Relaxed structures: C10H24N2NiO6

Hydrostatic pressure was applied to C10H24N2NiO6. The atoms and the lattice relaxed at each pressure.

C10H24N2NiO6 (C2), spin-polarized, relaxed in r2SCAN+rVV10 (doubtful: two programs disagree under rVV10):
{"group": "C2", "cell": {"a": 9.603, "b": 6.369, "c": 12.775, "beta": 110.74}, "sites": [["C", "4c", 0.0059, 0.849, 0.657], ["C", "4c", 0.0346, 0.1374, 0.8495], ["C", "4c", 0.1492, 0.9692, 0.7191], ["C", "4c", 0.1628, 0.0047, 0.8415], ["C", "4c", 0.1875, 0.6012, 0.09], ["H", "4c", 0.0328, 0.2946, 0.8144], ["H", "4c", 0.047, 0.1582, 0.9372], ["H", "4c", 0.0737, 0.0644, 0.194], ["H", "4c", 0.0885, 0.4988, 0.4009], ["H", "4c", 0.0953, 0.5146, 0.1005], ["H", "4c", 0.1288, 0.2896, 0.696], ["H", "4c", 0.1554, 0.8485, 0.8746], ["H", "4c", 0.1725, 0.6004, 0.0011], ["H", "4c", 0.179, 0.7644, 0.114], ["H", "4c", 0.2295, 0.3915, 0.4939], ["H", "4c", 0.2331, 0.6868, 0.3333], ["H", "4c", 0.2406, 0.8674, 0.7182], ["N", "4c", 0.1585, 0.1637, 0.6595], ["Ni", "2b", 0, 0.1652, 0.5], ["O", "4c", 0.0138, 0.6781, 0.3016], ["O", "4c", 0.0856, 0.9278, 0.4318], ["O", "4c", 0.1247, 0.3718, 0.4467]]}

C10H24N2NiO6 (C2), spin-polarized, relaxed in rVV10 (doubtful: two programs disagree under rVV10):
{"group": "C2", "cell": {"a": 9.638, "b": 6.439, "c": 12.851, "beta": 110.73}, "sites": [["C", "4c", 0.0065, 0.8487, 0.6586], ["C", "4c", 0.0337, 0.1371, 0.852], ["C", "4c", 0.1493, 0.9699, 0.7212], ["C", "4c", 0.1628, 0.0062, 0.8437], ["C", "4c", 0.1872, 0.6031, 0.0881], ["H", "4c", 0.0315, 0.294, 0.8173], ["H", "4c", 0.0458, 0.1565, 0.9396], ["H", "4c", 0.0745, 0.0641, 0.1917], ["H", "4c", 0.0894, 0.4968, 0.4], ["H", "4c", 0.0947, 0.5158, 0.0976], ["H", "4c", 0.1285, 0.2897, 0.6974], ["H", "4c", 0.1562, 0.8509, 0.8772], ["H", "4c", 0.1725, 0.6053, 0.9993], ["H", "4c", 0.1784, 0.7645, 0.1134], ["H", "4c", 0.2311, 0.3889, 0.4932], ["H", "4c", 0.2326, 0.6866, 0.3317], ["H", "4c", 0.2415, 0.8696, 0.7206], ["N", "4c", 0.1585, 0.1639, 0.6612], ["Ni", "2b", 0, 0.1653, 0.5], ["O", "4c", 0.0133, 0.6773, 0.3002], ["O", "4c", 0.0856, 0.9263, 0.4311], ["O", "4c", 0.1268, 0.367, 0.4431]]}

C10H24N2NiO6 (C2), at 1 GPa, spin-polarized, relaxed in r2SCAN+rVV10 (doubtful: two programs disagree under rVV10):
{"group": "C2", "cell": {"a": 9.432, "b": 6.09, "c": 12.619, "beta": 110.01}, "sites": [["C", "4c", 0.0171, 0.8324, 0.6634], ["C", "4c", 0.0376, 0.1352, 0.8536], ["C", "4c", 0.1587, 0.9655, 0.7224], ["C", "4c", 0.1716, 0.0051, 0.8455], ["C", "4c", 0.1808, 0.6182, 0.0886], ["H", "4c", 0.0318, 0.299, 0.8167], ["H", "4c", 0.0497, 0.1582, 0.942], ["H", "4c", 0.0698, 0.0523, 0.1886], ["H", "4c", 0.0851, 0.5416, 0.1038], ["H", "4c", 0.0905, 0.4901, 0.3946], ["H", "4c", 0.1285, 0.2991, 0.6956], ["H", "4c", 0.1618, 0.6101, 0.9984], ["H", "4c", 0.1704, 0.842, 0.8811], ["H", "4c", 0.1821, 0.7918, 0.1113], ["H", "4c", 0.23, 0.698, 0.3351], ["H", "4c", 0.2339, 0.3895, 0.4947], ["H", "4c", 0.246, 0.3642, 0.2787], ["N", "4c", 0.1615, 0.1679, 0.6596], ["Ni", "2b", 0, 0.1578, 0.5], ["O", "4c", 0.0019, 0.6536, 0.7078], ["O", "4c", 0.0792, 0.9083, 0.4257], ["O", "4c", 0.13, 0.3637, 0.4452]]}

C10H24N2NiO6 (C2), at 1 GPa, spin-polarized, relaxed in rVV10 (doubtful: two programs disagree under rVV10):
{"group": "C2", "cell": {"a": 9.463, "b": 6.136, "c": 12.709, "beta": 110.0}, "sites": [["C", "4c", 0.0185, 0.83, 0.6652], ["C", "4c", 0.0356, 0.137, 0.855], ["C", "4c", 0.1589, 0.966, 0.7248], ["C", "4c", 0.1707, 0.0079, 0.8474], ["C", "4c", 0.1815, 0.6217, 0.0869], ["H", "4c", 0.0296, 0.3008, 0.8185], ["H", "4c", 0.0467, 0.159, 0.9432], ["H", "4c", 0.0718, 0.0538, 0.1875], ["H", "4c", 0.0851, 0.5434, 0.1006], ["H", "4c", 0.092, 0.4854, 0.394], ["H", "4c", 0.1286, 0.3002, 0.6967], ["H", "4c", 0.1634, 0.6173, 0.9968], ["H", "4c", 0.17, 0.8456, 0.8837], ["H", "4c", 0.1821, 0.7941, 0.1111], ["H", "4c", 0.2296, 0.6972, 0.3339], ["H", "4c", 0.2361, 0.384, 0.4942], ["H", "4c", 0.2445, 0.3663, 0.2754], ["N", "4c", 0.1615, 0.168, 0.6612], ["Ni", "2b", 0, 0.1563, 0.5], ["O", "4c", 0.004, 0.6497, 0.7092], ["O", "4c", 0.0785, 0.904, 0.4248], ["O", "4c", 0.1335, 0.355, 0.4415]]}

C10H24N2NiO6 (C2), at 2 GPa, spin-polarized, relaxed in r2SCAN+rVV10 (doubtful: two programs disagree under rVV10):
{"group": "C2", "cell": {"a": 9.313, "b": 5.904, "c": 12.515, "beta": 109.57}, "sites": [["C", "4c", 0.0262, 0.8209, 0.667], ["C", "4c", 0.0388, 0.1279, 0.8558], ["C", "4c", 0.1665, 0.9636, 0.724], ["C", "4c", 0.1777, 0.6334, 0.0883], ["C", "4c", 0.1783, 0.0045, 0.8475], ["H", "4c", 0.0293, 0.2974, 0.8189], ["H", "4c", 0.0496, 0.149, 0.9447], ["H", "4c", 0.067, 0.0366, 0.1867], ["H", "4c", 0.0792, 0.5692, 0.1073], ["H", "4c", 0.0905, 0.4836, 0.3905], ["H", "4c", 0.1292, 0.3067, 0.6959], ["H", "4c", 0.1549, 0.6186, 0.9973], ["H", "4c", 0.1838, 0.8362, 0.8847], ["H", "4c", 0.1892, 0.8139, 0.1094], ["H", "4c", 0.2285, 0.7087, 0.338], ["H", "4c", 0.2354, 0.3635, 0.2773], ["H", "4c", 0.2362, 0.3927, 0.4952], ["N", "4c", 0.1638, 0.1722, 0.6595], ["Ni", "2b", 0, 0.1539, 0.5], ["O", "4c", 0.0149, 0.6357, 0.7128], ["O", "4c", 0.0744, 0.8955, 0.4215], ["O", "4c", 0.1343, 0.3578, 0.4437]]}

C10H24N2NiO6 (C2), at 2 GPa, spin-polarized, relaxed in rVV10 (doubtful: two programs disagree under rVV10):
{"group": "C2", "cell": {"a": 9.338, "b": 5.943, "c": 12.601, "beta": 109.38}, "sites": [["C", "4c", 0.0291, 0.8178, 0.6687], ["C", "4c", 0.0375, 0.1307, 0.8571], ["C", "4c", 0.1673, 0.9646, 0.726], ["C", "4c", 0.1777, 0.0074, 0.849], ["C", "4c", 0.1777, 0.6355, 0.0869], ["H", "4c", 0.0287, 0.3009, 0.8215], ["H", "4c", 0.0469, 0.1492, 0.9458], ["H", "4c", 0.0686, 0.0404, 0.1862], ["H", "4c", 0.0786, 0.5679, 0.1041], ["H", "4c", 0.0913, 0.4784, 0.3902], ["H", "4c", 0.1296, 0.3091, 0.6968], ["H", "4c", 0.1567, 0.6243, 0.9961], ["H", "4c", 0.1828, 0.8395, 0.8864], ["H", "4c", 0.1873, 0.815, 0.1094], ["H", "4c", 0.2288, 0.7095, 0.3387], ["H", "4c", 0.2331, 0.367, 0.2746], ["H", "4c", 0.2381, 0.3889, 0.4947], ["N", "4c", 0.1636, 0.1732, 0.6606], ["Ni", "2b", 0, 0.1525, 0.5], ["O", "4c", 0.02, 0.6298, 0.7136], ["O", "4c", 0.0732, 0.8904, 0.42], ["O", "4c", 0.1384, 0.3489, 0.4401]]}

C10H24N2NiO6 (C2), at 3 GPa, spin-polarized, relaxed in r2SCAN+rVV10 (doubtful: two programs disagree under rVV10):
{"group": "C2", "cell": {"a": 9.301, "b": 5.752, "c": 12.373, "beta": 109.48}, "sites": [["C", "4c", 0.0315, 0.8134, 0.6703], ["C", "4c", 0.0447, 0.1197, 0.8615], ["C", "4c", 0.1714, 0.9608, 0.7255], ["C", "4c", 0.174, 0.6462, 0.0882], ["C", "4c", 0.1859, 0.0026, 0.8508], ["H", "4c", 0.0296, 0.2928, 0.8232], ["H", "4c", 0.0587, 0.1421, 0.9519], ["H", "4c", 0.0591, 0.0195, 0.1785], ["H", "4c", 0.0773, 0.598, 0.1143], ["H", "4c", 0.0897, 0.4789, 0.3861], ["H", "4c", 0.131, 0.3123, 0.6976], ["H", "4c", 0.1423, 0.6222, 0.9959], ["H", "4c", 0.1964, 0.8315, 0.1057], ["H", "4c", 0.1984, 0.8303, 0.8896], ["H", "4c", 0.2286, 0.7156, 0.3403], ["H", "4c", 0.2305, 0.3595, 0.2772], ["H", "4c", 0.2356, 0.4015, 0.4956], ["N", "4c", 0.1652, 0.175, 0.6599], ["Ni", "2b", 0, 0.1522, 0.5], ["O", "4c", 0.0222, 0.624, 0.718], ["O", "4c", 0.0715, 0.8872, 0.4183], ["O", "4c", 0.1368, 0.3554, 0.4425]]}

C10H24N2NiO6 (C2), at 3 GPa, spin-polarized, relaxed in rVV10 (doubtful: two programs disagree under rVV10):
{"group": "C2", "cell": {"a": 9.38, "b": 5.778, "c": 12.451, "beta": 109.39}, "sites": [["C", "4c", 0.0324, 0.8115, 0.6721], ["C", "4c", 0.0472, 0.1239, 0.8652], ["C", "4c", 0.1708, 0.9616, 0.7273], ["C", "4c", 0.1722, 0.6457, 0.0872], ["C", "4c", 0.1865, 0.0047, 0.8527], ["H", "4c", 0.0328, 0.2982, 0.8281], ["H", "4c", 0.0573, 0.0258, 0.1747], ["H", "4c", 0.0621, 0.1437, 0.9558], ["H", "4c", 0.0759, 0.5908, 0.112], ["H", "4c", 0.0922, 0.4749, 0.3857], ["H", "4c", 0.1303, 0.3152, 0.6986], ["H", "4c", 0.142, 0.6267, 0.9948], ["H", "4c", 0.1915, 0.831, 0.1069], ["H", "4c", 0.1983, 0.8322, 0.8916], ["H", "4c", 0.2302, 0.7171, 0.3402], ["H", "4c", 0.2312, 0.3612, 0.2758], ["H", "4c", 0.238, 0.3966, 0.4952], ["N", "4c", 0.164, 0.1765, 0.661], ["Ni", "2b", 0, 0.1522, 0.5], ["O", "4c", 0.0239, 0.6202, 0.7195], ["O", "4c", 0.071, 0.8835, 0.4173], ["O", "4c", 0.1412, 0.3476, 0.4397]]}

C10H24N2NiO6 (C2), at 4 GPa, spin-polarized, relaxed in r2SCAN+rVV10 (doubtful: two programs disagree under rVV10):
{"group": "C2", "cell": {"a": 9.258, "b": 5.659, "c": 12.271, "beta": 109.35}, "sites": [["C", "4c", 0.035, 0.8084, 0.6723], ["C", "4c", 0.0465, 0.1169, 0.8637], ["C", "4c", 0.1723, 0.6525, 0.0873], ["C", "4c", 0.1749, 0.9588, 0.7266], ["C", "4c", 0.1893, 0.0018, 0.8525], ["H", "4c", 0.0302, 0.293, 0.8255], ["H", "4c", 0.0568, 0.0135, 0.1765], ["H", "4c", 0.0607, 0.1385, 0.9548], ["H", "4c", 0.0761, 0.6104, 0.1161], ["H", "4c", 0.0878, 0.4744, 0.3826], ["H", "4c", 0.134, 0.3156, 0.6987], ["H", "4c", 0.1375, 0.6253, 0.9945], ["H", "4c", 0.199, 0.8401, 0.1036], ["H", "4c", 0.2045, 0.8272, 0.8923], ["H", "4c", 0.2265, 0.3563, 0.2762], ["H", "4c", 0.2274, 0.7178, 0.3426], ["H", "4c", 0.2336, 0.4115, 0.4957], ["N", "4c", 0.1671, 0.1759, 0.66], ["Ni", "2b", 0, 0.1506, 0.5], ["O", "4c", 0.0268, 0.6164, 0.7213], ["O", "4c", 0.0698, 0.8816, 0.4164], ["O", "4c", 0.1384, 0.3536, 0.4413]]}

C10H24N2NiO6 (C2), at 4 GPa, spin-polarized, relaxed in rVV10 (doubtful: two programs disagree under rVV10):
{"group": "C2", "cell": {"a": 9.349, "b": 5.68, "c": 12.365, "beta": 109.42}, "sites": [["C", "4c", 0.0352, 0.8069, 0.674], ["C", "4c", 0.0492, 0.1209, 0.8675], ["C", "4c", 0.1707, 0.6528, 0.0866], ["C", "4c", 0.1738, 0.9597, 0.7283], ["C", "4c", 0.1899, 0.0041, 0.8544], ["H", "4c", 0.0332, 0.2984, 0.8305], ["H", "4c", 0.0547, 0.0192, 0.1725], ["H", "4c", 0.0647, 0.1398, 0.9588], ["H", "4c", 0.0749, 0.6039, 0.1139], ["H", "4c", 0.0917, 0.4706, 0.3826], ["H", "4c", 0.1324, 0.3188, 0.6995], ["H", "4c", 0.1371, 0.6309, 0.9936], ["H", "4c", 0.1946, 0.8406, 0.1053], ["H", "4c", 0.2049, 0.8293, 0.8943], ["H", "4c", 0.2279, 0.3577, 0.2748], ["H", "4c", 0.2292, 0.7196, 0.3415], ["H", "4c", 0.2376, 0.4019, 0.495], ["N", "4c", 0.1656, 0.1777, 0.6612], ["Ni", "2b", 0, 0.1509, 0.5], ["O", "4c", 0.027, 0.6135, 0.723], ["O", "4c", 0.0694, 0.8779, 0.4159], ["O", "4c", 0.1428, 0.3453, 0.4388]]}
